Relaxed structures: Ge3N4

A uniaxial stress strained Ge3N4 along [0001]. Positive strain is tensile. The atoms and the rest of the lattice relaxed, so that the only stress is the imposed one.

Ge3N4 (P31c), -1% uniaxial strain along [0001], relaxed in PBE (VASP):
{"group": "P31c", "cell": {"a": 8.316, "c": 5.94}, "sites": [["Ge", "6c", 0.0835, 0.5712, 0.194], ["Ge", "6c", 0.0866, 0.2532, 0.4919], ["N", "2a", 0, 0, 0.4932], ["N", "2b", "1/3", "2/3", 0.1305], ["N", "6c", 0.0044, 0.3207, 0.2378], ["N", "6c", 0.0449, 0.6566, 0.4671]]}

Ge3N4 (P31c), +1% uniaxial strain along [0001], relaxed in PBE (VASP):
{"group": "P31c", "cell": {"a": 8.278, "c": 6.06}, "sites": [["Ge", "6c", 0.0819, 0.5718, 0.1961], ["Ge", "6c", 0.0848, 0.2535, 0.4901], ["N", "2a", 0, 0, 0.491], ["N", "2b", "1/3", "2/3", 0.1349], ["N", "6c", 0.0039, 0.32, 0.2363], ["N", "6c", 0.0447, 0.6564, 0.4675]]}

Ge3N4 (P31c), +2% uniaxial strain along [0001], relaxed in PBE (VASP):
{"group": "P31c", "cell": {"a": 8.259, "c": 6.12}, "sites": [["Ge", "6c", 0.0812, 0.5721, 0.197], ["Ge", "6c", 0.0841, 0.2537, 0.4893], ["N", "2a", 0, 0, 0.4902], ["N", "2b", "1/3", "2/3", 0.1368], ["N", "6c", 0.0036, 0.3196, 0.2357], ["N", "6c", 0.0448, 0.6563, 0.4677]]}

Ge3N4 (P31c), +2% uniaxial strain along [0001], other dimensions held, relaxed in PBE (VASP):
{"group": "P31c", "cell": {"a": 8.297, "c": 6.12}, "sites": [["Ge", "6c", 0.0816, 0.5719, 0.1972], ["Ge", "6c", 0.0846, 0.2535, 0.4892], ["N", "2a", 0, 0, 0.4897], ["N", "2b", "1/3", "2/3", 0.1383], ["N", "6c", 0.005, 0.3199, 0.2349], ["N", "6c", 0.0448, 0.6561, 0.4681]]}
